Relaxed structures: Cu2Bi2ZrO4Se2

In Cu2Bi2ZrO4Se2, every Cu atom was replaced by Li, Ag or Au. Each began in the structure of Cu2Bi2ZrO4Se2, and the atoms and the lattice relaxed within its symmetry.

Cu2Bi2ZrO4Se2 (I4/mmm), unstable to distortion according to a learned potential, relaxed in rev-vdW-DF2 (VASP):
{"group": "I4/mmm", "cell": {"a": 3.78, "c": 23.852}, "sites": [["Bi", "4e", 0, 0, 0.3921], ["Cu", "4d", 0, 0.5, 0.25], ["O", "8g", 0, 0.5, 0.0522], ["Se", "4e", 0, 0, 0.1806], ["Zr", "2a", 0, 0, 0]]}

Li2Bi2ZrO4Se2 (I4/mmm), unstable to distortion according to a learned potential, relaxed in rev-vdW-DF2 (VASP):
{"group": "I4/mmm", "cell": {"a": 3.813, "c": 23.657}, "sites": [["Bi", "4e", 0, 0, 0.392], ["Li", "4d", 0, 0.5, 0.25], ["O", "8g", 0, 0.5, 0.0524], ["Se", "4e", 0, 0, 0.1814], ["Zr", "2a", 0, 0, 0]]}

Ag2Bi2ZrO4Se2 (I4/mmm), unstable to distortion according to a learned potential, relaxed in rev-vdW-DF2 (VASP):
{"group": "I4/mmm", "cell": {"a": 3.836, "c": 24.879}, "sites": [["Ag", "4d", 0, 0.5, 0.25], ["Bi", "4e", 0, 0, 0.3974], ["O", "8g", 0, 0.5, 0.0497], ["Se", "4e", 0, 0, 0.1692], ["Zr", "2a", 0, 0, 0]]}

Au2Bi2ZrO4Se2 (I4/mmm), unstable to distortion according to a learned potential, relaxed in rev-vdW-DF2 (VASP):
{"group": "I4/mmm", "cell": {"a": 3.827, "c": 25.147}, "sites": [["Au", "4d", 0, 0.5, 0.25], ["Bi", "4e", 0, 0, 0.398], ["O", "8g", 0, 0.5, 0.0493], ["Se", "4e", 0, 0, 0.1665], ["Zr", "2a", 0, 0, 0]]}
